Relaxed structures: BiTe2Cl4

In BiTe2Cl4, a fraction x of the Te atoms was replaced by Se. Every composition used one cell of 14 atoms with 4 of these sites, and the atoms and the lattice relaxed.

Bi2Te3SeCl8 (P1), relaxed in rev-vdW-DF2 (VASP):
14
Lattice="6.8503 -0.1264 0.164 -0.7439 7.0748 -0.3237 -1.6842 -0.6833 9.0538" pbc="T T T"
Te 4.968 1.101 0.25
Cl 1.507 3.059 1.108
Te 3.17 6.091 1.288
Cl -0.304 0.093 2.739
Cl 5.069 3.608 2.82
Bi 0.527 2.525 3.458
Cl 1.659 4.93 4.351
Cl 2.738 1.302 4.583
Bi 3.906 3.73 5.456
Cl -0.654 2.662 6.102
Cl 4.67 6.163 6.143
Te 1.211 0.125 7.543
Cl 2.88 3.185 7.799
Se -0.392 5.281 8.617

Bi2Te3SeCl8 (P1), relaxed in r2SCAN+D3(BJ) (VASP):
14
Lattice="6.8796 -0.1902 0.2031 -0.8141 7.1251 -0.3166 -1.6329 -0.6569 9.0537" pbc="T T T"
Te 4.938 1.094 0.303
Cl 1.538 3.092 1.174
Te 3.141 6.09 1.274
Cl -0.323 0.176 2.706
Cl 5.145 3.636 2.869
Bi 0.524 2.561 3.49
Cl 1.682 4.93 4.411
Cl 2.727 1.316 4.548
Bi 3.922 3.708 5.469
Cl -0.727 2.649 6.105
Cl 4.699 6.087 6.233
Te 1.264 0.144 7.611
Cl 2.838 3.157 7.769
Se -0.339 5.306 8.619

BiTeSeCl4 (P-1), relaxed in rev-vdW-DF2 (VASP):
{"group": "P-1", "cell": {"a": 7.045, "b": 7.184, "c": 8.823, "alpha": 94.62, "beta": 99.74, "gamma": 95.85}, "sites": [["Bi", "2i", 0.2213, 0.4119, 0.3925], ["Cl", "2i", 0.0396, 0.0711, 0.2868], ["Cl", "2i", 0.1078, 0.423, 0.6888], ["Cl", "2i", 0.2908, 0.4708, 0.1157], ["Cl", "2i", 0.4479, 0.7532, 0.5113], ["Se", "2i", 0.4091, 0.1212, 0.8431], ["Te", "2i", 0.2775, 0.8364, 0.9598]]}

BiTeSeCl4 (P-1), relaxed in r2SCAN+D3(BJ) (VASP):
{"group": "P-1", "cell": {"a": 7.063, "b": 7.241, "c": 8.787, "alpha": 94.46, "beta": 99.61, "gamma": 96.52}, "sites": [["Bi", "2i", 0.221, 0.415, 0.3931], ["Cl", "2i", 0.037, 0.0794, 0.2848], ["Cl", "2i", 0.1013, 0.4196, 0.6882], ["Cl", "2i", 0.296, 0.4737, 0.119], ["Cl", "2i", 0.4528, 0.7502, 0.5146], ["Se", "2i", 0.4084, 0.1206, 0.8466], ["Te", "2i", 0.2813, 0.8363, 0.9594]]}

Bi2TeSe3Cl8 (P1), relaxed in rev-vdW-DF2 (VASP):
14
Lattice="7.0201 -0.0891 0.1601 -0.7228 7.0882 -0.2736 -1.7206 -0.6539 8.5645" pbc="T T T"
Te 4.958 1.069 0.399
Cl 1.451 3.244 0.877
Se 3.251 6.042 1.103
Cl -0.295 0.256 2.396
Cl 5.27 3.794 2.655
Bi 0.593 2.654 3.265
Cl 2.822 1.36 4.179
Cl 1.751 4.978 4.24
Bi 4.032 3.713 5.204
Cl -0.708 2.577 5.827
Cl 4.8 6.069 6.098
Se 1.309 0.245 7.305
Cl 2.987 3.031 7.541
Se -0.185 5.386 8.064

Bi2TeSe3Cl8 (P1), relaxed in r2SCAN+D3(BJ) (VASP):
14
Lattice="7.0383 -0.1307 0.1758 -0.767 7.1375 -0.2595 -1.7009 -0.63 8.5286" pbc="T T T"
Te 4.94 1.069 0.411
Cl 1.485 3.262 0.931
Se 3.248 6.084 1.093
Cl -0.327 0.322 2.352
Cl 5.314 3.818 2.675
Bi 0.585 2.688 3.276
Cl 2.798 1.376 4.142
Cl 1.75 4.976 4.255
Bi 4.039 3.709 5.196
Cl -0.768 2.594 5.827
Cl 4.8 6.03 6.1
Se 1.326 0.242 7.308
Cl 2.954 3.036 7.5
Se -0.15 5.433 8.05

BiSe2Cl4 (P-1), relaxed in rev-vdW-DF2 (VASP):
{"group": "P-1", "cell": {"a": 7.022, "b": 7.09, "c": 8.681, "alpha": 96.53, "beta": 99.96, "gamma": 97.98}, "sites": [["Bi", "2i", 0.2157, 0.4131, 0.3856], ["Cl", "2i", 0.0325, 0.0583, 0.2665], ["Cl", "2i", 0.1156, 0.4268, 0.6888], ["Cl", "2i", 0.297, 0.4868, 0.1111], ["Cl", "2i", 0.4645, 0.7589, 0.52], ["Se", "2i", 0.2889, 0.8513, 0.9648], ["Se", "2i", 0.408, 0.1262, 0.8635]]}

BiSe2Cl4 (P-1), relaxed in r2SCAN+D3(BJ) (VASP):
{"group": "P-1", "cell": {"a": 7.04, "b": 7.143, "c": 8.63, "alpha": 95.96, "beta": 99.49, "gamma": 99.17}, "sites": [["Bi", "2i", 0.2153, 0.4138, 0.3876], ["Cl", "2i", 0.0283, 0.0656, 0.2653], ["Cl", "2i", 0.1066, 0.4253, 0.6905], ["Cl", "2i", 0.306, 0.4856, 0.1156], ["Cl", "2i", 0.47, 0.7561, 0.5205], ["Se", "2i", 0.2945, 0.8472, 0.9666], ["Se", "2i", 0.4056, 0.122, 0.8662]]}
